Relaxed structures: MnCu2O5

One point defect at a time was put into MnCu2O5: O vacancy (2-fold site); Mn-on-Cu antisite (4-fold site). The perfect cell has 32 atoms. Its lattice was held, and the atoms relaxed.

MnCu2O5 (C2/m), relaxed in r2SCAN:
{"group": "C2/m", "cell": {"a": 9.246, "b": 6.447, "c": 8.157, "beta": 123.72}, "sites": [["Cu", "4e", 0.25, 0.25, 0], ["Cu", "4i", 0.1398, 0, 0.2107], ["Mn", "4i", 0.1806, 0.5, 0.3069], ["O", "4i", 0.0162, 0.5, 0.755], ["O", "4i", 0.1326, 0, 0.9635], ["O", "4i", 0.1727, 0, 0.4572], ["O", "8j", 0.2056, 0.2921, 0.2011]]}

MnCu2O5 (C2/m), relaxed in PBEsol:
{"group": "C2/m", "cell": {"a": 9.3, "b": 6.419, "c": 8.22, "beta": 124.25}, "sites": [["Cu", "4e", 0.25, 0.25, 0], ["Cu", "4i", 0.1353, 0, 0.2086], ["Mn", "4i", 0.1779, 0.5, 0.3012], ["O", "4i", 0.0228, 0.5, 0.7726], ["O", "4i", 0.1296, 0, 0.9614], ["O", "4i", 0.185, 0, 0.4608], ["O", "8j", 0.209, 0.2908, 0.2026]]}

A neutral O vacancy (2-fold site) in MnCu2O5 (C2/m), 32-atom cell, spin-polarized, relaxed in r2SCAN (doubtful: the result may have an error that comes from the set-up or the analysis):
31
Lattice="0 -6.4465 0 -0.2774 3.2233 -6.7798 9.2317 0 -0.5063" pbc="T T T"
Cu 2.023 -1.627 -6.891
Cu 2.023 1.627 -6.891
O 5.687 0 -6.836
O 1.038 -3.223 -6.545
Cu 8.583 -3.223 -5.936
O 7.995 -1.413 -5.818
O 7.995 1.413 -5.818
Cu 4.066 0 -5.595
O 3.349 -1.878 -5.517
O 3.349 1.878 -5.517
O 5.63 -3.223 -5.388
O 1.028 0 -5.38
Mn 8.78 0 -5.229
Mn 4.129 -3.223 -4.859
O 5.005 0 -3.99
O 8.693 0 -3.6
O 3.892 -3.223 -3.243
Mn 4.811 0 -2.372
Mn 0.224 -3.223 -1.877
O 7.905 -3.223 -1.895
O 3.326 0 -1.799
O 5.574 -5.085 -1.735
O 5.574 -1.362 -1.735
O 1.127 -4.651 -1.634
Cu 4.842 -3.223 -1.635
O 1.127 -1.796 -1.634
Cu 0.321 0 -1.434
O 7.779 0 -0.842
Cu 6.925 -4.828 -0.424
O 3.275 -3.223 -0.402
Cu 6.925 -1.618 -0.424

A neutral O vacancy (2-fold site) in MnCu2O5 (C2/m), 32-atom cell, spin-polarized, relaxed in PBEsol (doubtful):
31
Lattice="0 -6.4188 0 -0.3128 3.2094 -6.7874 9.2884 0 -0.461" pbc="T T T"
Cu 2.006 -1.623 -6.87
Cu 2.006 1.623 -6.87
O 5.722 0 -6.778
O 1.079 -3.209 -6.476
Cu 8.741 -3.209 -5.94
O 8.061 -1.397 -5.844
O 8.061 1.397 -5.844
O 5.679 -3.209 -5.572
O 3.39 -1.868 -5.566
Cu 4.101 0 -5.559
O 3.39 1.868 -5.566
O 1.019 0 -5.412
Mn 8.815 0 -5.251
Mn 4.194 -3.209 -4.953
O 4.866 0 -3.876
O 8.775 0 -3.638
O 4.121 -3.209 -3.332
Mn 4.76 0 -2.254
O 7.93 -3.209 -1.933
Mn 0.223 -3.209 -1.788
O 3.27 0 -1.667
O 5.529 -5.071 -1.622
Cu 4.852 -3.209 -1.625
O 5.529 -1.348 -1.622
O 1.09 -4.634 -1.539
O 1.09 -1.785 -1.539
Cu 0.125 0 -1.435
O 7.783 0 -0.839
O 3.263 -3.209 -0.387
Cu 6.943 -4.82 -0.349
Cu 6.943 -1.599 -0.349

A neutral Mn-on-Cu antisite (4-fold site) in MnCu2O5 (C2/m), 32-atom cell, spin-polarized, relaxed in r2SCAN:
32
Lattice="0 -6.4465 0 -0.2774 3.2233 -6.7798 9.2317 0 -0.5063" pbc="T T T"
O 5.725 -0.022 -6.814
O 1.099 -3.188 -6.559
O 8.269 1.245 -6.097
Cu 8.556 -3.256 -5.855
O 3.486 -1.93 -5.686
O 7.851 -1.436 -5.733
Cu 3.959 0.014 -5.557
O 5.707 -3.453 -5.486
O 1.171 -0.528 -5.515
O 3.304 1.826 -5.482
Mn 8.916 -0.124 -5.341
Mn 4.209 -3.292 -4.921
O 4.611 -0.14 -3.809
O 0.266 -3.274 -3.739
O 8.959 0.14 -3.73
O 4.073 -3.173 -3.294
Mn 4.654 0.124 -2.199
Mn 0.129 -3.155 -2.112
O 7.863 -2.994 -2.053
O 5.719 -5.01 -1.806
Cu 5.014 -3.19 -1.684
O 1.034 -1.826 -1.551
Cu 0.38 -0.014 -1.476
O 3.168 0.528 -1.518
O 5.302 -1.245 -1.442
O 0.852 -4.516 -1.347
O 7.845 0.022 -0.725
O 3.239 -3.259 -0.474
Cu 6.924 -4.835 -0.38
Cu 6.924 -1.612 -0.38
Mn 2.308 -4.835 -0.127
Cu 2.308 -1.612 -0.127

A neutral Mn-on-Cu antisite (4-fold site) in MnCu2O5 (C2/m), 32-atom cell, spin-polarized, relaxed in PBEsol (doubtful):
32
Lattice="0 -6.4188 0 -0.3128 3.2094 -6.7874 9.2884 0 -0.461" pbc="T T T"
O 5.721 0.003 -6.788
O 1.116 -3.178 -6.525
O 8.286 1.203 -6.044
Cu 8.698 -3.285 -5.816
O 3.469 -1.904 -5.673
O 7.957 -1.443 -5.724
O 5.708 -3.35 -5.558
Cu 4.144 0.004 -5.569
O 1.135 -0.532 -5.524
O 3.371 1.828 -5.543
Mn 8.95 -0.151 -5.315
Mn 4.212 -3.256 -4.973
O 4.636 -0.072 -3.767
O 0.189 -3.261 -3.664
O 8.984 0.072 -3.712
O 4.142 -3.158 -3.353
Mn 4.67 0.151 -2.164
Mn 0.119 -3.163 -2.045
O 7.911 -3.069 -1.92
O 5.663 -4.976 -1.754
Cu 4.922 -3.133 -1.663
O 0.96 -1.828 -1.475
O 3.197 0.532 -1.494
O 5.334 -1.203 -1.435
Cu 0.188 -0.004 -1.449
O 0.862 -4.515 -1.344
O 7.898 -0.003 -0.691
O 3.215 -3.241 -0.493
Cu 6.966 -4.814 -0.346
Cu 6.966 -1.605 -0.346
Mn 2.322 -4.814 -0.115
Cu 2.322 -1.605 -0.115
